Relaxed structures: Fe4Co3Ni

In Fe4Co3Ni, every Co atom was replaced by Mn or Pt. Each began in the structure of Fe4Co3Ni, and the atoms and the lattice relaxed within its symmetry.

Fe4Co3Ni (Pmmm), spin-polarized, relaxed in GAM (VASP):
{"group": "Pmmm", "cell": {"a": 2.895, "b": 4.042, "c": 8.074}, "sites": [["Co", "1h", 0.5, 0.5, 0.5], ["Co", "2s", 0.5, 0, 0.2485], ["Fe", "1a", 0, 0, 0], ["Fe", "1c", 0, 0, 0.5], ["Fe", "2r", 0, 0.5, 0.2516], ["Ni", "1f", 0.5, 0.5, 0]]}

Fe4Co3Ni (Pmmm), spin-polarized, relaxed in LDA (Quantum ESPRESSO):
{"group": "Pmmm", "cell": {"a": 2.867, "b": 3.839, "c": 7.673}, "sites": [["Co", "1h", 0.5, 0.5, 0.5], ["Co", "2s", 0.5, 0, 0.2468], ["Fe", "1a", 0, 0, 0], ["Fe", "1c", 0, 0, 0.5], ["Fe", "2r", 0, 0.5, 0.2512], ["Ni", "1f", 0.5, 0.5, 0]]}

Fe4Co3Ni (Pmmm), spin-polarized, relaxed in SCAN (VASP):
{"group": "Pmmm", "cell": {"a": 2.842, "b": 3.976, "c": 7.956}, "sites": [["Co", "1h", 0.5, 0.5, 0.5], ["Co", "2s", 0.5, 0, 0.2479], ["Fe", "1a", 0, 0, 0], ["Fe", "1c", 0, 0, 0.5], ["Fe", "2r", 0, 0.5, 0.2517], ["Ni", "1f", 0.5, 0.5, 0]]}

Fe4Pt3Ni (Pmmm), spin-polarized, relaxed in GAM (VASP):
{"group": "Pmmm", "cell": {"a": 3.738, "b": 3.843, "c": 7.644}, "sites": [["Fe", "1a", 0, 0, 0], ["Fe", "1c", 0, 0, 0.5], ["Fe", "2r", 0, 0.5, 0.2401], ["Ni", "1f", 0.5, 0.5, 0], ["Pt", "1h", 0.5, 0.5, 0.5], ["Pt", "2s", 0.5, 0, 0.2402]]}

Fe4Pt3Ni (Pmmm), spin-polarized, relaxed in LDA (Quantum ESPRESSO):
{"group": "Pmmm", "cell": {"a": 3.667, "b": 3.685, "c": 7.326}, "sites": [["Fe", "1a", 0, 0, 0], ["Fe", "1c", 0, 0, 0.5], ["Fe", "2r", 0, 0.5, 0.239], ["Ni", "1f", 0.5, 0.5, 0], ["Pt", "1h", 0.5, 0.5, 0.5], ["Pt", "2s", 0.5, 0, 0.239]]}

Fe4Pt3Ni (Pmmm), spin-polarized, relaxed in SCAN (VASP):
{"group": "Pmmm", "cell": {"a": 3.673, "b": 3.746, "c": 7.491}, "sites": [["Fe", "1a", 0, 0, 0], ["Fe", "1c", 0, 0, 0.5], ["Fe", "2r", 0, 0.5, 0.2401], ["Ni", "1f", 0.5, 0.5, 0], ["Pt", "1h", 0.5, 0.5, 0.5], ["Pt", "2s", 0.5, 0, 0.2402]]}

Fe4Pt3Ni (Pmmm), held on the lattice of Fe4Co3Ni, spin-polarized, relaxed in PBEsol (VASP):
{"group": "Pmmm", "cell": {"a": 2.878, "b": 3.907, "c": 7.809}, "sites": [["Fe", "1a", 0, 0, 0], ["Fe", "1c", 0, 0, 0.5], ["Fe", "2r", 0, 0.5, 0.2309], ["Ni", "1f", 0.5, 0.5, 0], ["Pt", "1h", 0.5, 0.5, 0.5], ["Pt", "2s", 0.5, 0, 0.2472]]}
